Relaxed structures: NbRh3

The amount of Ta in NbRh3 was varied, by putting it in place of one Rh atom in cells of 36, 16 and 8 atoms. In each cell the atoms and the lattice relaxed.

NbRh3 (Pm-3m), relaxed in LDA (VASP):
{"group": "Pm-3m", "cell": {"a": 3.83}, "sites": [["Nb", "1a", 0, 0, 0], ["Rh", "3c", 0, 0.5, 0.5]]}

NbRh3 (Pm-3m), relaxed in TM (VASP):
{"group": "Pm-3m", "cell": {"a": 3.864}, "sites": [["Nb", "1a", 0, 0, 0], ["Rh", "3c", 0, 0.5, 0.5]]}

Ta substituting for Rh in NbRh3 (Pm-3m), 3.7% Ta, relaxed in PBEsol (our DFT code):
36
Lattice="3.8327 0.0018 7.7393 -7.6713 3.8689 0.0039 -0.0035 -7.7408 3.8695" pbc="T T T"
Rh -0.002 -1.926 1.93
Rh -5.74 0.005 1.933
Rh -1.883 -0.012 1.936
Rh -3.801 1.922 1.935
Nb 0.005 -3.783 3.779
Rh -1.882 -5.802 3.854
Nb -3.845 -3.883 3.887
Rh -5.783 -1.93 3.861
Rh -1.942 -1.933 3.877
Nb -3.838 0 3.872
Rh -5.734 1.932 3.868
Nb -0.009 -0.087 3.962
Ta -0.004 -5.805 5.805
Rh -5.781 -3.885 5.805
Rh -1.898 -3.857 5.809
Rh 1.879 -3.858 5.805
Rh -3.875 -1.923 5.809
Rh -0.002 -1.943 5.811
Rh -1.936 -0.005 5.811
Rh 1.925 0.004 5.802
Rh -3.837 1.938 5.815
Nb -3.834 -3.859 7.727
Rh -1.933 -1.932 7.742
Rh 1.914 -1.934 7.74
Nb 0.013 0.014 7.733
Rh -1.91 1.933 7.741
Nb -3.831 3.794 7.663
Rh -1.896 -5.812 7.753
Rh 1.874 -5.808 7.756
Nb -0.012 -3.793 7.821
Nb -3.856 -0.013 7.75
Rh -0.014 -5.811 9.668
Rh -1.923 -3.87 9.677
Rh 1.904 -3.872 9.678
Rh -3.833 -1.929 9.685
Rh -0.006 -1.937 9.669

Ta substituting for Rh in NbRh3 (Pm-3m), 3.7% Ta, relaxed in r2SCAN (our DFT code):
36
Lattice="3.8501 0.0016 7.7854 -7.7076 3.8924 0.0045 -0.0038 -7.7879 3.893" pbc="T T T"
Rh -0.004 -1.94 1.941
Rh -5.765 0.004 1.946
Rh -1.883 -0.01 1.948
Rh -3.815 1.933 1.947
Nb 0.007 -3.795 3.788
Rh -1.879 -5.837 3.88
Nb -3.865 -3.909 3.915
Rh -5.818 -1.94 3.886
Rh -1.953 -1.945 3.901
Nb -3.856 0 3.896
Rh -5.76 1.944 3.891
Nb -0.012 -0.098 3.999
Ta -0.004 -5.841 5.84
Rh -5.817 -3.908 5.839
Rh -1.899 -3.881 5.845
Rh 1.878 -3.883 5.84
Rh -0.001 -1.954 5.846
Rh -3.898 -1.934 5.844
Rh -1.948 -0.005 5.846
Rh 1.935 0.005 5.836
Rh -3.856 1.951 5.851
Nb -3.848 3.806 7.697
Rh -1.898 -5.849 7.799
Rh 1.871 -5.844 7.8
Nb -3.852 -3.88 7.77
Rh -1.942 -1.945 7.788
Rh 1.923 -1.946 7.786
Nb -3.879 -0.017 7.797
Nb 0.016 0.018 7.78
Rh -1.921 1.946 7.789
Nb -0.014 -3.806 7.88
Rh -0.015 -5.848 9.729
Rh -1.933 -3.894 9.735
Rh 1.91 -3.897 9.737
Rh -3.851 -1.939 9.741
Rh -0.006 -1.95 9.726

Ta substituting for Rh in NbRh3 (Pm-3m), 8.33% Ta, relaxed in PBEsol (our DFT code):
{"group": "I4/mmm", "cell": {"a": 7.803, "c": 7.645}, "sites": [["Nb", "8h", 0.2398, 0.2398, 0.5], ["Rh", "2b", 0, 0, 0.5], ["Rh", "4c", 0, 0.5, 0], ["Rh", "16n", 0, 0.2525, 0.2443], ["Ta", "2a", 0, 0, 0]]}

Ta substituting for Rh in NbRh3 (Pm-3m), 8.33% Ta, relaxed in r2SCAN (our DFT code):
{"group": "I4/mmm", "cell": {"a": 7.858, "c": 7.671}, "sites": [["Nb", "8h", 0.238, 0.238, 0.5], ["Rh", "2b", 0, 0, 0.5], ["Rh", "4c", 0, 0.5, 0], ["Rh", "16n", 0, 0.2524, 0.2432], ["Ta", "2a", 0, 0, 0]]}

Ta substituting for Rh in NbRh3 (Pm-3m), 8.33% Ta, relaxed in HSE06 (our DFT code):
{"group": "I4/mmm", "cell": {"a": 7.869, "c": 7.565}, "sites": [["Nb", "8h", 0.2323, 0.2323, 0.5], ["Rh", "2b", 0, 0, 0.5], ["Rh", "4c", 0, 0.5, 0], ["Rh", "16n", 0, 0.2524, 0.2405], ["Ta", "2a", 0, 0, 0]]}

Ta substituting for Rh in NbRh3 (Pm-3m), 8.33% Ta, relaxed in HISS (our DFT code):
{"group": "I4/mmm", "cell": {"a": 7.852, "c": 7.536}, "sites": [["Nb", "8h", 0.2317, 0.2317, 0.5], ["Rh", "2b", 0, 0, 0.5], ["Rh", "4c", 0, 0.5, 0], ["Rh", "16n", 0, 0.2524, 0.2401], ["Ta", "2a", 0, 0, 0]]}

Ta substituting for Rh in NbRh3 (Pm-3m), 16.7% Ta, relaxed in PBEsol (our DFT code):
{"group": "I4/mmm", "cell": {"a": 5.563, "c": 7.64}, "sites": [["Nb", "4c", 0, 0.5, 0], ["Rh", "2a", 0, 0, 0], ["Rh", "8f", 0.25, 0.25, 0.25], ["Ta", "2b", 0, 0, 0.5]]}

Ta substituting for Rh in NbRh3 (Pm-3m), 16.7% Ta, relaxed in LDA (VASP):
{"group": "I4/mmm", "cell": {"a": 5.538, "c": 7.614}, "sites": [["Nb", "4c", 0, 0.5, 0], ["Rh", "2a", 0, 0, 0], ["Rh", "8f", 0.25, 0.25, 0.25], ["Ta", "2b", 0, 0, 0.5]]}

Ta substituting for Rh in NbRh3 (Pm-3m), 16.7% Ta, relaxed in r2SCAN (our DFT code):
{"group": "I4/mmm", "cell": {"a": 5.597, "c": 7.677}, "sites": [["Nb", "4c", 0, 0.5, 0], ["Rh", "2a", 0, 0, 0], ["Rh", "8f", 0.25, 0.25, 0.25], ["Ta", "2b", 0, 0, 0.5]]}

Ta substituting for Rh in NbRh3 (Pm-3m), 16.7% Ta, relaxed in TM (VASP):
{"group": "I4/mmm", "cell": {"a": 5.589, "c": 7.674}, "sites": [["Nb", "4c", 0, 0.5, 0], ["Rh", "2a", 0, 0, 0], ["Rh", "8f", 0.25, 0.25, 0.25], ["Ta", "2b", 0, 0, 0.5]]}

Ta substituting for Rh in NbRh3 (Pm-3m), 16.7% Ta, relaxed in HSE06 (our DFT code):
{"group": "I4/mmm", "cell": {"a": 5.57, "c": 7.646}, "sites": [["Nb", "4c", 0, 0.5, 0], ["Rh", "2a", 0, 0, 0], ["Rh", "8f", 0.25, 0.25, 0.25], ["Ta", "2b", 0, 0, 0.5]]}

Ta substituting for Rh in NbRh3 (Pm-3m), 16.7% Ta, relaxed in HISS (our DFT code):
{"group": "I4/mmm", "cell": {"a": 5.555, "c": 7.628}, "sites": [["Nb", "4c", 0, 0.5, 0], ["Rh", "2a", 0, 0, 0], ["Rh", "8f", 0.25, 0.25, 0.25], ["Ta", "2b", 0, 0, 0.5]]}
